Relaxed structures: SiC

Biaxial strain was applied to SiC in the (0001) plane. Positive strain is tensile. The atoms and the rest of the lattice relaxed, so that the only stress is the imposed one.

SiC (P63mc), -0.5% biaxial strain in the (0001) plane, relaxed in r2SCAN (VASP):
{"group": "P6_3mc", "cell": {"a": 3.063, "c": 20.149}, "sites": [["C", "2a", 0, 0, 0.0938], ["C", "2b", "1/3", "2/3", 0.2187], ["C", "2b", "1/3", "2/3", 0.4689], ["C", "2b", "1/3", "2/3", 0.844], ["Si", "2a", 0, 0, 0.0002], ["Si", "2b", "1/3", "2/3", 0.1251], ["Si", "2b", "1/3", "2/3", 0.3753], ["Si", "2b", "1/3", "2/3", 0.7502]]}

SiC (P63mc), +0.5% biaxial strain in the (0001) plane, relaxed in r2SCAN (VASP):
{"group": "P6_3mc", "cell": {"a": 3.093, "c": 20.115}, "sites": [["C", "2a", 0, 0, 0.0939], ["C", "2b", "1/3", "2/3", 0.2188], ["C", "2b", "1/3", "2/3", 0.469], ["C", "2b", "1/3", "2/3", 0.8442], ["Si", "2a", 0, 0, 0], ["Si", "2b", "1/3", "2/3", 0.1249], ["Si", "2b", "1/3", "2/3", 0.3751], ["Si", "2b", "1/3", "2/3", 0.75]]}

SiC (P63mc), +1% biaxial strain in the (0001) plane, relaxed in r2SCAN (VASP):
{"group": "P6_3mc", "cell": {"a": 3.109, "c": 20.098}, "sites": [["C", "2a", 0, 0, 0.094], ["C", "2b", "1/3", "2/3", 0.2188], ["C", "2b", "1/3", "2/3", 0.469], ["C", "2b", "1/3", "2/3", 0.8443], ["Si", "2a", 0, 0, 0.5], ["Si", "2b", "1/3", "2/3", 0.1249], ["Si", "2b", "1/3", "2/3", 0.3751], ["Si", "2b", "1/3", "2/3", 0.75]]}

SiC (P63mc), +1% biaxial strain in the (0001) plane, other dimensions held, relaxed in r2SCAN (VASP):
{"group": "P6_3mc", "cell": {"a": 3.109, "c": 20.132}, "sites": [["C", "2a", 0, 0, 0.094], ["C", "2b", "1/3", "2/3", 0.2188], ["C", "2b", "1/3", "2/3", 0.469], ["C", "2b", "1/3", "2/3", 0.8442], ["Si", "2a", 0, 0, 0.5], ["Si", "2b", "1/3", "2/3", 0.1249], ["Si", "2b", "1/3", "2/3", 0.3751], ["Si", "2b", "1/3", "2/3", 0.75]]}
